BaTa2Se3S3 (Cm)

BaTa2Se3S3 was built from BaTa2S6 (C2/m) by replacing 50% of the S by Se in an ordered pattern.

Method
We optimised the atoms and lattice with plane-wave HSE06 in VASP, keeping the symmetry. For comparison we relaxed it with r2SCAN (VASP).

Computing times, on virtual CPUs of a shared Intel Xeon server
Method | k-points | One run
HSE06 (VASP) | 3×3×2 | not given
r2SCAN (VASP) | 6×6×3 | not given
rSCAN (GPAW) | 6×6×3 | 13 min on 8 CPUs
One run is the wall time to compute the 9-atom cell from scratch, at fixed geometry with those k-points, plus any analysis of its bands, orbitals and charges, which differs between methods. Semilocal runs correct the energies, forces and stresses of HSE06 (VASP) for a coarse k-mesh, and a single run's time leaves them out.

A machine-learned potential finds that this structure, once disturbed, distorts and gains at least 16 meV per atom. The formation energy's elemental references include the S8 molecule. The HSE06 k-mesh is coarse, which can put its gap about 0.05 eV off.

Structure
The crystal is monoclinic (Cm). Its primitive cell in JSON:
{"lattice_angstrom": [[2.0453, -2.3621, 5.5905], [2.0453, 2.3621, 5.5905], [-9.5758, 0.0, 0.2081]], "species": ["S", "S", "S", "Se", "Se", "Se", "Ba", "Ta", "Ta"], "fractional": [[0.9945, 0.9945, 0.6577], [0.3113, 0.3113, 0.4582], [0.6932, 0.6932, 0.5541], [0.0065, 0.0065, 0.3259], [0.2997, 0.2997, 0.8635], [0.6886, 0.6886, 0.1514], [0.0062, 0.0062, 0.9841], [0.1711, 0.1711, 0.6118], [0.8291, 0.8291, 0.3934]]}

Properties
Property | Method and value
Band gap (eV) | HSE06 gives 1.68, r2SCAN gives 1.26
Formation energy (eV/atom) | HSE06 gives −1.144, r2SCAN gives −1.219
Volume per atom (Å³) | HSE06 gives 28.32, r2SCAN gives 28.44

In HSE06 the gap is nearly direct. The hybrid DD-RSH-CAM in the program VASP has no result, as it needs a permittivity, and no sound one was reached.

Stability
At 0 K, the machine-learned potential PET-MAD-S 1.6 finds it unstable, with imaginary vibration in a supercell of 36 atoms (down to 32i cm⁻¹).